Computed properties of Mn5HgS4Se2 (P3m1)

Mn5HgS4Se2 was built from Cd5HgS4Se2 (P3m1; itself made from CdS by substitution) by replacing Cd by Mn.

Method
VASP relaxed the cell in HSE06, with PBE PAW potentials (S, Mn_pv, Se, Hg), a 500 eV cutoff, Gaussian smearing of 0.1 eV, 25% exact exchange screened at 0.2 1/Å, and energies, forces and stresses corrected to twice the k-points along each axis by r2SCAN's change. A copy was also relaxed with r2SCAN (VASP) and the machine-learned potential SevenNet-0.

Computing times, on virtual CPUs of a shared Intel Xeon server
Method | k-points | One run
HSE06 (VASP) | 4×4×1 | not given
r2SCAN (VASP) | 9×9×2 | not given
SevenNet-0 | n/a | under 1 s on 1 CPU
PBEsol+DMFT (w2dynamics) | 10×10×2 | 28 min on 16 CPUs
One run is the wall time to compute the 12-atom cell from scratch, at fixed geometry with those k-points, plus any analysis of its bands, orbitals and charges, which differs between methods. Semilocal runs correct the energies, forces and stresses of HSE06 (VASP) for a coarse k-mesh, and a single run's time leaves them out. DMFT's k-points and times are for primitive cells, which can have fewer atoms, and one run covers its bands and all the iterations of its loop.

Spin-orbit coupling is left out of the properties listed below, though the crystal holds Hg. The formation energy's elemental references include antiferromagnetic fcc Mn and the S8 molecule. The HSE06 k-mesh is coarse, which can put its gap about 0.05 eV off. The spins were started parallel, and another order may lie lower.

Structure
The crystal is trigonal (P3m1). Its primitive cell in POSCAR format:
Mn5HgS4Se2
1.0
4.1298 0 0
-2.0649 3.5765 0
0 0 19.9207
S Se Mn Hg
4 2 5 1
Direct
0.6667 0.3333 0.12
0.6667 0.3333 0.454
0 0 0.9608
0.6667 0.3333 0.8016
0 0 0.2855
0 0 0.6337
0 0 0.1555
0.6667 0.3333 0.9965
0.6667 0.3333 0.3312
0 0 0.8373
0.6667 0.3333 0.6784
0 0 0.4996

Properties
Property | Method and value
Band gap (eV) | HSE06 gives 1.17, r2SCAN gives 0.35
Formation energy (eV/atom) | HSE06 gives −0.953, r2SCAN gives −0.860, SevenNet-0 gives −0.407
Spin moment per atom (μB) | HSE06 gives 2.08, r2SCAN gives 2.08
Volume per atom (Å³) | HSE06 gives 24.52, r2SCAN gives 24.14, SevenNet-0 gives 24.46

In HSE06 the valence edge is mainly Se p and Mn d; the conduction edge is mainly Hg s and S s. PBEsol in the program VASP disagrees on the band gap, giving 0.00 eV. Dynamical mean-field theory (PBEsol+DMFT in w2dynamics; U = 6 eV and J = 0.76 eV on Mn d; a static U of 3 eV on S p and 3 eV on Se p) describes the paramagnet at 600 K. Such results depend on U and J, and a gap is typically 0.6 eV off. The paramagnet is an insulator, whose gap is set by a wide band with few states. It has a gap of about 1.1 eV and unscreened d moments of up to 4.8 μB.

Stability
At 0 K, SevenNet-0 finds no imaginary vibration in a supercell of 48 atoms.